Relaxed structures: Zr2V3Fe

In Zr2V3Fe, one Zr atom in 8 was replaced by Na, Ti or Mo. All runs used one cell of 24 atoms, in which the atoms and the lattice relaxed.

Zr2V3Fe (R-3m), relaxed in PBEsol (VASP):
{"group": "R-3m", "cell": {"a": 5.163, "c": 11.945}, "sites": [["Fe", "3a", 0, 0, 0], ["V", "9d", 0, 0.5, 0.5], ["Zr", "6c", 0, 0, 0.3738]]}

Na substituting for Zr in Zr2V3Fe (R-3m), 1 in 8, relaxed in PBEsol (VASP):
{"group": "R3m", "cell": {"a": 10.357, "c": 11.878}, "sites": [["Fe", "3a", 0, 0, 0.9985], ["Fe", "9b", 0.0046, 0.5023, 0.0008], ["Na", "3a", 0, 0, 0.6255], ["V", "9b", 0.0827, 0.1654, 0.1658], ["V", "9b", 0.1708, 0.0854, 0.8357], ["V", "18c", 0.0819, 0.413, 0.1669], ["Zr", "3a", 0, 0, 0.372], ["Zr", "9b", 0.0005, 0.5002, 0.6255], ["Zr", "9b", 0.0022, 0.5011, 0.3732]]}

Ti substituting for Zr in Zr2V3Fe (R-3m), 1 in 8, relaxed in PBEsol (VASP):
{"group": "R3m", "cell": {"a": 10.28, "c": 11.897}, "sites": [["Fe", "3a", 0, 0, 0.9989], ["Fe", "9b", 0.1671, 0.3342, 0.3339], ["Ti", "3a", 0, 0, 0.626], ["V", "9b", 0.0833, 0.1666, 0.1664], ["V", "9b", 0.166, 0.083, 0.8304], ["V", "18c", 0.0863, 0.4196, 0.1683], ["Zr", "3a", 0, 0, 0.3758], ["Zr", "9b", 0.0001, 0.5001, 0.626], ["Zr", "9b", 0.0029, 0.5014, 0.3732]]}

Mo substituting for Zr in Zr2V3Fe (R-3m), 1 in 8, relaxed in PBEsol (VASP):
{"group": "R3m", "cell": {"a": 10.226, "c": 11.984}, "sites": [["Fe", "3a", 0, 0, 0.9994], ["Fe", "9b", 0.1672, 0.3343, 0.3339], ["Mo", "3a", 0, 0, 0.6264], ["V", "9b", 0.084, 0.1681, 0.1667], ["V", "9b", 0.1651, 0.0825, 0.8296], ["V", "18c", 0.0009, 0.2467, 0.5017], ["Zr", "3a", 0, 0, 0.3758], ["Zr", "9b", 0.0027, 0.5014, 0.3733], ["Zr", "9b", 0.1668, 0.3336, 0.9594]]}
